CaZnCu4 (P-6m2)

This crystal was built from CaCu5 (P6/mmm) by replacing 20% of the Cu by Zn in an ordered pattern.

Method
We optimised the atoms and lattice with plane-wave PBEsol in VASP, keeping the symmetry. For comparison we relaxed it with the machine-learned potential MACE-MPA-0.

Computing times, on virtual CPUs of a shared server
Method | k-points | One run
PBEsol (VASP) | 8×8×9 | 2.2 min on 1 CPU
MACE-MPA-0 | n/a | under 1 s on 1 CPU
One run is the wall time to compute the 6-atom cell from scratch, at fixed geometry with those k-points, plus any analysis of its bands, orbitals and charges, which differs between methods.

The density of states is a broadened average over interpolated bands, and can be 20% or more from the value at the Fermi level itself.

Properties
Method | Formation energy (eV/atom) | Volume per atom (Å³) | Bulk modulus (GPa) | Density of states within 0.4 eV of E_F (states/eV per atom)
PBEsol | −0.140 | 14.97 | n/a | 0.42
MACE-MPA-0 | −0.154 | 15.77 | 78 | n/a

It has no band gap in PBEsol, and the states at the Fermi level are mainly Cu d and Cu p.

Stability
At 0 K, MACE-MPA-0 finds no imaginary vibration in a supercell of 48 atoms. Its PBEsol energy of mixing from CaCu5 and CaZn5 in the P6/mmm structure is −12 meV/atom.

Structure
Hexagonal, P-6m2 (No. 187), with a = 5.094 Å, c = 3.997 Å
Ca 1a (0, 0, 0)
Zn 1c (1/3, 2/3, 0)
Cu 1e (2/3, 1/3, 0), 3k (0.5015, 0.0029, 1/2)